Crystal record: SrAl2ZrO6 (I-42m)

The starting structure is that of LaAlO3 (I4/mcm), with La replaced by equal parts of Sr and Zr in one ordered arrangement.

PBE: plane-wave DFT (VASP), gave the structure
mBJ: DFT with a model potential (VASP), at the PBE geometry
MACE-MPA-0+D3(BJ): machine-learned potential, relaxed for itself

Computing times, on virtual CPUs of a shared server
Method | k-points | One run
PBE (VASP) | 7×7×7 | 2.6 min on 1 CPU
mBJ (VASP) | 7×7×7 | 6.2 min on 1 CPU
MACE-MPA-0+D3(BJ) | n/a | under 1 s on 1 CPU
One run is the wall time to compute the 10-atom cell from scratch, at fixed geometry with those k-points, plus any analysis of its bands, orbitals and charges, which differs between methods.

A machine-learned potential finds that this structure, once disturbed, distorts and gains at least 52 meV per atom.

The crystal is tetragonal (I-42m). Its primitive cell in JSON:
{"lattice_angstrom": [[-2.6305, 2.6305, 3.7702], [2.6305, -2.6305, 3.7702], [2.6305, 2.6305, -3.7702]], "species": ["O", "O", "O", "O", "O", "O", "Al", "Al", "Sr", "Zr"], "fractional": [[0.5987, 0.5987, 0.6331], [0.9657, 0.9657, 0.3669], [0.0343, 0.4013, 0.0], [0.4013, 0.0343, 0.0], [0.5, 0.0, 0.5], [0.0, 0.5, 0.5], [0.75, 0.25, 0.5], [0.25, 0.75, 0.5], [0.5, 0.5, 0.0], [0.0, 0.0, 0.0]]}

At 0 K, MACE-MPA-0+D3(BJ) finds it unstable, with imaginary vibration at the zone centre (down to 237i cm⁻¹).

Property | Method and value
Band gap (eV) | PBE gives 2.85, mBJ gives 3.83
Formation energy (eV/atom) | PBE gives −3.007, MACE-MPA-0+D3(BJ) gives −3.249
Volume per atom (Å³) | PBE gives 10.44, MACE-MPA-0+D3(BJ) gives 10.24
Harmonic-mean electron mass (m_e) | PBE gives 1.338, mBJ gives 1.496

In PBE the gap is direct; the valence edge is mainly O p; the conduction edge is mainly Zr d.